Tetragonal ZrTiZn2Cu2In2 from first principles

ZrTiZn2Cu2In2 was derived from ZrTiPd2Cu2In2 (P-4m2) by replacing Pd by Zn.

The DFT code relaxed the cell in r2SCAN, with the DFT code's soft PAW datasets, plane waves to 500 eV, Gaussian smearing of 0.1 eV. A copy was also relaxed with the hybrid HSE06 and PBEsol.

Computing times, on virtual CPUs of a shared AMD EPYC server
Method | k-points | One run
r2SCAN | 8×8×6 | 93 s on 1 CPU
PBEsol | 8×8×6 | 59 s on 1 CPU
r2SCAN+SOC | 8×8×6 | 1.7 min on 2 CPUs
HSE06 | 7×7×5 | 58 s on 6 CPUs
HSE03+SOC | 7×7×5 | 3.1 min on 16 CPUs
PBEsol+DMFT (w2dynamics) | 8×8×6 | not given
One run is the wall time to compute the 8-atom cell from scratch, at fixed geometry with those k-points, plus any analysis of its bands, orbitals and charges, which differs between methods. DMFT's k-points and times are for primitive cells, which can have fewer atoms, and one run covers its bands and all the iterations of its loop.

The resistivity is only the part that phonons cause in a perfect, ordered crystal, by the Boltzmann equation with harmonic phonons and no thermal expansion. In tests, half of 74 compounds measured 1.1 to 2 times r2SCAN's value, or 1.2 to 2.1 times PBEsol's, in part from their defects. A quarter measured more, carbides often several times as much, and a few about a third less than was computed. The mean over directions is the inverse of the mean conductivity, and is near a polycrystal's value. HSE06 tends to make a metal's bands too wide and its moments too large, so a GGA is often nearer to measurement.

Method | Formation energy (eV/atom) | Volume per atom (Å³) | Resistivity from phonons at 300 K (mean over directions), in μΩ cm | Bulk modulus (GPa)
r2SCAN | −0.121 | 16.38 | n/a | n/a
HSE06 | −0.101 | 16.60 | n/a | n/a
PBEsol | −0.113 | 16.05 | 34.9 | 118

It has no band gap in r2SCAN. It has none in HSE06 or HSE03+SOC either. Dynamical mean-field theory (PBEsol+DMFT in w2dynamics; U = 3.7 eV and J = 0.57 eV on Ti d) describes the paramagnet at 600 K. Such results depend on U and J. The paramagnet is a Fermi liquid. It has a mass enhancement of 1.2 and no large unscreened d moment.

At 0 K, PBEsol finds no imaginary vibration in a supercell of 144 atoms, though the machine-learned potential SevenNet-0 finds it unstable, with imaginary vibration at the zone centre (down to 26i cm⁻¹).

The crystal is tetragonal (P-4m2). Its primitive cell in POSCAR format:
ZrTiZn2Cu2In2
1.0
4.5175 0 0
0 4.5175 0
0 0 6.4211
Ti Cu Zr Zn In
1 2 1 2 2
Direct
0.5 0.5 0.5
0 0.5 0.7357
0.5 0 0.2643
0 0 0
0 0.5 0.2643
0.5 0 0.7357
0.5 0.5 0
0 0 0.5